Relaxed structures: Cd2SeTe

One point defect at a time was put into Cd2SeTe: Te-on-Cd antisite (next to 3 Se and 1 Te); Cd vacancy (next to 1 Se and 3 Te); Cd-on-Te antisite. The perfect cell has 28 atoms. Its lattice was held, and the atoms relaxed.

A neutral Te-on-Cd antisite (next to 3 Se and 1 Te) in Cd2SeTe (R3m), 28-atom cell, relaxed in PBEsol (VASP):
{"group": "R3", "cell": {"a": 11.774, "c": 21.8}, "sites": [["Cd", "3a", 0, 0, 0.7932], ["Cd", "9b", 0.0433, 0.8091, 0.9524], ["Cd", "9b", 0.0446, 0.8204, 0.4614], ["Cd", "9b", 0.1404, 0.4228, 0.7862], ["Cd", "9b", 0.1499, 0.4341, 0.2845], ["Se", "3a", 0, 0, 0.9141], ["Se", "9b", 0.0502, 0.8099, 0.5814], ["Se", "9b", 0.1278, 0.4105, 0.9078], ["Te", "3a", 0, 0, 0.2418], ["Te", "3a", 0, 0, 0.4053], ["Te", "9b", 0.0504, 0.8072, 0.0798], ["Te", "9b", 0.1498, 0.4265, 0.4117]]}

A neutral Cd vacancy (next to 1 Se and 3 Te) in Cd2SeTe (R3m), 28-atom cell, spin-polarized, relaxed in PBEsol (VASP):
{"group": "R3", "cell": {"a": 11.774, "c": 21.8}, "sites": [["Cd", "3a", 0, 0, 0.4225], ["Cd", "9b", 0.0441, 0.8188, 0.0891], ["Cd", "9b", 0.0627, 0.8123, 0.5988], ["Cd", "9b", 0.1392, 0.4163, 0.9337], ["Cd", "9b", 0.1445, 0.43, 0.4263], ["Se", "3a", 0, 0, 0.0428], ["Se", "9b", 0.0493, 0.8085, 0.7205], ["Se", "9b", 0.141, 0.4263, 0.0554], ["Te", "3a", 0, 0, 0.5535], ["Te", "9b", 0.0542, 0.8126, 0.2198], ["Te", "9b", 0.1709, 0.4671, 0.5555]]}

A neutral Cd-on-Te antisite in Cd2SeTe (R3m), 28-atom cell, relaxed in PBEsol (VASP):
{"group": "R3", "cell": {"a": 11.774, "c": 21.8}, "sites": [["Cd", "3a", 0, 0, 0.2196], ["Cd", "3a", 0, 0, 0.699], ["Cd", "3a", 0, 0, 0.82], ["Cd", "9b", 0.0402, 0.8254, 0.8976], ["Cd", "9b", 0.0537, 0.8129, 0.3753], ["Cd", "9b", 0.1386, 0.42, 0.7107], ["Cd", "9b", 0.1479, 0.4194, 0.2126], ["Se", "3a", 0, 0, 0.3413], ["Se", "9b", 0.05, 0.8116, 0.0158], ["Se", "9b", 0.1403, 0.4243, 0.3329], ["Te", "9b", 0.0631, 0.8091, 0.5052], ["Te", "9b", 0.1488, 0.4167, 0.8399]]}
